Relaxed structures: MgRu6As4

One point defect at a time was put into MgRu6As4: Mg-on-As antisite (6-fold site); Ru vacancy (11-fold site); Mg-on-Ru antisite (4-fold site). The perfect cell has 33 atoms. Its lattice was held, and the atoms relaxed.

MgRu6As4 (P-6m2), relaxed in r2SCAN:
{"group": "P-6m2", "cell": {"a": 7.215, "c": 3.661}, "sites": [["As", "1c", "1/3", "2/3", 0], ["As", "3k", 0.3705, 0.1853, 0.5], ["Mg", "1a", 0, 0, 0], ["Ru", "3j", 0.5382, 0.0765, 0], ["Ru", "3k", 0.1971, 0.3943, 0.5]]}

MgRu6As4 (P-6m2), relaxed in PBEsol:
{"group": "P-6m2", "cell": {"a": 7.17, "c": 3.657}, "sites": [["As", "1c", "1/3", "2/3", 0], ["As", "3k", 0.3744, 0.1872, 0.5], ["Mg", "1a", 0, 0, 0], ["Ru", "3j", 0.5376, 0.0753, 0], ["Ru", "3k", 0.1972, 0.3943, 0.5]]}

A neutral Mg-on-As antisite (6-fold site) in MgRu6As4 (P-6m2), 33-atom cell, relaxed in r2SCAN:
33
Lattice="7.2145 0 3.661 -3.6073 6.2479 3.661 -3.6073 -6.2479 3.661" pbc="T T T"
Ru 1.413 -3.255 3.585
Ru -2.206 2.878 3.623
Ru -1.351 -3.355 3.663
As -3.587 -2.105 3.707
As 3.602 -2.08 3.661
Mg 0.098 -0.057 3.661
Ru 3.526 0.404 3.736
Ru -3.595 0.471 3.699
Ru 2.23 2.847 3.659
As -3.605 3.939 5.444
Ru -1.47 5.039 5.39
As -1.506 -5.095 5.461
Mg 1.443 -4.998 5.491
Ru -3.56 -3.815 5.502
Ru 3.643 -3.699 5.514
As 0.052 -2.397 5.522
Ru -2.084 -1.257 5.481
Ru -5.117 -1.211 5.491
Ru 5.08 -1.243 5.524
As 5.221 1.135 5.504
As -5.235 1.188 5.477
As -1.98 1.16 5.479
As 2.001 1.153 5.539
Ru 0.009 2.471 5.459
As 3.568 3.94 5.506
Ru 1.418 4.943 5.469
Ru 2.116 -1.246 5.593
Ru -3.614 0.467 7.201
Mg 3.545 -6.182 7.305
As -3.577 -2.089 7.276
Mg -0.088 0.021 7.339
Ru 2.212 2.888 7.322
Ru 1.396 -3.352 7.443

A neutral Mg-on-As antisite (6-fold site) in MgRu6As4 (P-6m2), 33-atom cell, relaxed in PBEsol:
33
Lattice="7.1701 0 3.657 -3.5851 6.2095 3.657 -3.5851 -6.2095 3.657" pbc="T T T"
Ru 1.4 -3.241 3.592
Ru -2.185 2.86 3.626
Ru -1.357 -3.325 3.655
As -3.569 -2.08 3.696
As 3.573 -2.063 3.657
Mg 0.077 -0.045 3.657
Ru 3.507 0.409 3.722
Ru -3.569 0.462 3.688
Ru 2.201 2.838 3.659
As -3.583 3.889 5.442
Ru -1.466 5.006 5.402
As -1.484 -5.047 5.459
Mg 1.472 -4.99 5.485
Ru -3.545 -3.786 5.488
Ru 3.63 -3.667 5.503
As 0.043 -2.401 5.512
Ru -5.082 -1.205 5.485
Ru -2.079 -1.246 5.483
Ru 5.052 -1.229 5.505
As 5.166 1.145 5.486
As -5.18 1.188 5.47
As -1.994 1.163 5.485
As 2.011 1.158 5.529
Ru 0.006 2.449 5.466
As 3.552 3.892 5.501
Ru 1.406 4.899 5.468
Ru 2.102 -1.234 5.569
Ru -3.604 0.458 7.214
Mg 3.55 -6.155 7.31
As -3.568 -2.079 7.275
Mg -0.065 0.003 7.318
Ru 2.197 2.871 7.314
Ru 1.386 -3.318 7.414

A neutral Ru vacancy (11-fold site) in MgRu6As4 (P-6m2), 33-atom cell, relaxed in r2SCAN:
32
Lattice="7.2145 0 3.661 -3.6073 6.2479 3.661 -3.6073 -6.2479 3.661" pbc="T T T"
Mg 0.037 0.022 3.642
Ru -2.189 2.901 3.638
Ru 1.406 -3.34 3.673
As 3.626 -2.121 3.722
Ru 3.608 0.445 3.684
Mg -3.608 6.205 3.68
Ru -3.604 -3.809 5.333
Ru -2.122 -1.213 5.312
As -1.565 -5.105 5.411
As -0.015 -2.345 5.401
As 1.57 -5.103 5.492
Ru -5.09 -1.224 5.484
Ru 2.123 -1.228 5.499
As -2.011 1.192 5.491
As 2.012 1.188 5.487
As 5.205 1.16 5.491
Ru 0.014 2.474 5.471
As 3.584 3.912 5.496
Ru -1.419 4.984 5.491
Ru 1.471 4.999 5.512
As -5.191 1.185 5.582
As -3.576 3.908 5.572
Ru 3.596 -3.804 5.671
Ru 5.104 -1.222 5.65
Ru -1.425 -3.369 7.23
Ru 1.318 -3.359 7.326
As -3.564 -2.08 7.261
As 3.509 -2.026 7.322
Mg 0.047 -0.027 7.322
Ru -3.619 0.452 7.31
Ru 3.568 0.538 7.318
Ru 2.204 2.919 7.414

A neutral Ru vacancy (11-fold site) in MgRu6As4 (P-6m2), 33-atom cell, relaxed in PBEsol:
32
Lattice="7.1701 0 3.657 -3.5851 6.2095 3.657 -3.5851 -6.2095 3.657" pbc="T T T"
Mg 0.047 0.042 3.633
Ru -2.178 2.887 3.642
Ru 1.414 -3.331 3.667
As 3.604 -2.101 3.712
Ru 3.581 0.443 3.672
Mg -3.598 6.147 3.681
Ru -3.586 -3.779 5.343
Ru -2.112 -1.211 5.321
As -1.537 -5.052 5.394
As -0.017 -2.356 5.384
As 1.548 -5.06 5.493
Ru -5.059 -1.216 5.482
Ru 2.109 -1.22 5.489
As -2.014 1.189 5.478
As 2.022 1.193 5.48
As 5.146 1.169 5.485
Ru 0.016 2.459 5.465
As 3.563 3.862 5.491
Ru -1.419 4.959 5.485
Ru 1.464 4.966 5.506
Ru 3.578 -3.775 5.65
Ru 5.065 -1.214 5.628
As -5.138 1.193 5.587
As -3.564 3.857 5.577
Ru -1.418 -3.34 7.221
Ru 1.316 -3.327 7.314
As -3.549 -2.071 7.259
As 3.499 -2.02 7.314
Mg 0.044 -0.025 7.314
Ru -3.578 0.441 7.304
Ru 3.539 0.523 7.314
Ru 2.184 2.898 7.407

A neutral Mg-on-Ru antisite (4-fold site) in MgRu6As4 (P-6m2), 33-atom cell, relaxed in r2SCAN:
33
Lattice="7.2145 0 3.661 -3.6073 6.2479 3.661 -3.6073 -6.2479 3.661" pbc="T T T"
As -3.517 -2.135 3.594
Ru -1.354 -3.358 3.656
As 3.594 -2.075 3.661
Mg 0.039 -0.023 3.661
Mg 7.089 0.119 3.735
Ru 3.633 0.469 3.689
Ru -2.212 2.913 3.675
Ru 2.231 2.851 3.666
As 0.091 4.113 3.728
As -1.576 -5.095 5.48
As 1.542 -5.056 5.491
Ru -3.567 -3.769 5.493
Ru 3.579 -3.824 5.478
As 0.017 -2.336 5.503
Mg -5.01 -1.273 5.491
Ru -2.126 -1.274 5.49
Ru 2.132 -1.254 5.515
Ru 5.097 -1.192 5.48
As -2.036 1.127 5.455
As 1.973 1.125 5.511
As 5.221 1.2 5.528
As -5.184 1.261 5.482
Ru -0.026 2.43 5.503
As 3.531 3.859 5.501
As -3.595 3.977 5.472
Ru -1.455 5.029 5.468
Ru 1.494 5.06 5.505
Mg -0.166 0.05 7.248
Ru 1.406 -3.35 7.344
Ru -3.61 0.458 7.3
Ru 3.585 0.459 7.308
Ru -2.197 2.868 7.294
Ru 2.2 2.895 7.322

A neutral Mg-on-Ru antisite (4-fold site) in MgRu6As4 (P-6m2), 33-atom cell, relaxed in PBEsol:
33
Lattice="7.1701 0 3.657 -3.5851 6.2095 3.657 -3.5851 -6.2095 3.657" pbc="T T T"
As -3.501 -2.121 3.596
Ru -1.352 -3.336 3.658
As 3.572 -2.062 3.657
Mg 0.039 -0.022 3.657
Mg 7.046 0.109 3.726
Ru 3.607 0.456 3.683
Ru 2.213 2.838 3.656
Ru -2.193 2.897 3.667
As 0.087 4.092 3.718
As -1.548 -5.054 5.475
As 1.512 -5.013 5.485
Ru 3.56 -3.8 5.475
Ru -3.549 -3.747 5.49
As 0.018 -2.342 5.496
Mg -4.997 -1.255 5.485
Ru -2.114 -1.262 5.481
Ru 2.119 -1.245 5.515
Ru 5.064 -1.194 5.479
As -2.037 1.137 5.451
As 1.985 1.131 5.5
As 5.166 1.196 5.52
As -5.125 1.272 5.479
Ru -0.019 2.421 5.492
As 3.506 3.802 5.492
As -3.572 3.925 5.471
Ru -1.447 4.997 5.456
Ru 1.486 5.026 5.496
Mg -0.156 0.054 7.245
Ru 1.405 -3.329 7.337
Ru -3.585 0.447 7.291
Ru 3.565 0.45 7.304
Ru -2.176 2.858 7.288
Ru 2.178 2.882 7.314
